Relaxed structures: NiCuAl2

In NiCuAl2, one Al atom in 16 was replaced by Fe or Zn. All runs used one cell of 32 atoms, in which the atoms and the lattice relaxed.

NiCuAl2 (Fm-3m), relaxed in PBEsol (our DFT code):
{"group": "Fm-3m", "cell": {"a": 5.804}, "sites": [["Al", "8c", 0.25, 0.25, 0.25], ["Cu", "4b", 0, 0, 0.5], ["Ni", "4a", 0, 0, 0]]}

NiCuAl2 (Fm-3m), relaxed in SOGGA (VASP):
{"group": "Fm-3m", "cell": {"a": 5.796}, "sites": [["Al", "8c", 0.25, 0.25, 0.25], ["Cu", "4b", 0, 0, 0.5], ["Ni", "4a", 0, 0, 0]]}

Fe substituting for Al in NiCuAl2 (Fm-3m), 1 in 16, spin-polarized, relaxed in PBEsol (our DFT code):
{"group": "F-43m", "cell": {"a": 11.59}, "sites": [["Al", "4b", 0, 0, 0.5], ["Al", "4c", 0.25, 0.25, 0.25], ["Al", "4d", 0.25, 0.25, 0.75], ["Al", "24f", 0, 0, 0.2458], ["Al", "24g", 0.0004, 0.25, 0.25], ["Cu", "16e", 0.1239, 0.1239, 0.3761], ["Cu", "16e", 0.1251, 0.1251, 0.8749], ["Fe", "4a", 0, 0, 0], ["Ni", "16e", 0.1244, 0.1244, 0.6244], ["Ni", "16e", 0.1248, 0.1248, 0.1248]]}

Fe substituting for Al in NiCuAl2 (Fm-3m), 1 in 16, spin-polarized, relaxed in SOGGA (VASP):
{"group": "F-43m", "cell": {"a": 11.573}, "sites": [["Al", "4b", 0, 0, 0.5], ["Al", "4c", 0.25, 0.25, 0.25], ["Al", "4d", 0.25, 0.25, 0.75], ["Al", "24f", 0, 0, 0.2459], ["Al", "24g", 0.0004, 0.25, 0.25], ["Cu", "16e", 0.124, 0.124, 0.376], ["Cu", "16e", 0.1251, 0.1251, 0.8749], ["Fe", "4a", 0, 0, 0], ["Ni", "16e", 0.1244, 0.1244, 0.6244], ["Ni", "16e", 0.1247, 0.1247, 0.1247]]}

Fe substituting for Al in NiCuAl2 (Fm-3m), 1 in 16, spin-polarized, relaxed in r2SCAN (VASP):
{"group": "F-43m", "cell": {"a": 11.604}, "sites": [["Al", "4b", 0, 0, 0.5], ["Al", "4c", 0.25, 0.25, 0.25], ["Al", "4d", 0.25, 0.25, 0.75], ["Al", "24f", 0, 0, 0.2474], ["Al", "24g", 0.0003, 0.25, 0.25], ["Cu", "16e", 0.1243, 0.1243, 0.3757], ["Cu", "16e", 0.1252, 0.1252, 0.8748], ["Fe", "4a", 0, 0, 0], ["Ni", "16e", 0.1246, 0.1246, 0.1246], ["Ni", "16e", 0.1246, 0.1246, 0.6246]]}

Zn substituting for Al in NiCuAl2 (Fm-3m), 1 in 16, relaxed in PBEsol (our DFT code):
{"group": "F-43m", "cell": {"a": 11.604}, "sites": [["Al", "4b", 0, 0, 0.5], ["Al", "4c", 0.25, 0.25, 0.25], ["Al", "4d", 0.25, 0.25, 0.75], ["Al", "24f", 0, 0, 0.2489], ["Al", "24g", 0.0001, 0.25, 0.75], ["Cu", "16e", 0.1249, 0.1249, 0.3751], ["Cu", "16e", 0.1251, 0.1251, 0.8749], ["Ni", "16e", 0.125, 0.125, 0.625], ["Ni", "16e", 0.1266, 0.1266, 0.1266], ["Zn", "4a", 0, 0, 0]]}

Zn substituting for Al in NiCuAl2 (Fm-3m), 1 in 16, relaxed in SOGGA (VASP):
{"group": "F-43m", "cell": {"a": 11.589}, "sites": [["Al", "4b", 0, 0, 0.5], ["Al", "4c", 0.25, 0.25, 0.25], ["Al", "4d", 0.25, 0.25, 0.75], ["Al", "24f", 0, 0, 0.2489], ["Al", "24g", 0.0001, 0.25, 0.75], ["Cu", "16e", 0.1249, 0.1249, 0.3751], ["Cu", "16e", 0.125, 0.125, 0.875], ["Ni", "16e", 0.125, 0.125, 0.625], ["Ni", "16e", 0.1265, 0.1265, 0.1265], ["Zn", "4a", 0, 0, 0]]}

Zn substituting for Al in NiCuAl2 (Fm-3m), 1 in 16, relaxed in r2SCAN (VASP):
{"group": "F-43m", "cell": {"a": 11.61}, "sites": [["Al", "4b", 0, 0, 0.5], ["Al", "4c", 0.25, 0.25, 0.25], ["Al", "4d", 0.25, 0.25, 0.75], ["Al", "24f", 0, 0, 0.2491], ["Al", "24g", 0.0001, 0.25, 0.75], ["Cu", "16e", 0.1249, 0.1249, 0.3751], ["Cu", "16e", 0.1252, 0.1252, 0.8748], ["Ni", "16e", 0.1251, 0.1251, 0.6251], ["Ni", "16e", 0.1267, 0.1267, 0.1267], ["Zn", "4a", 0, 0, 0]]}
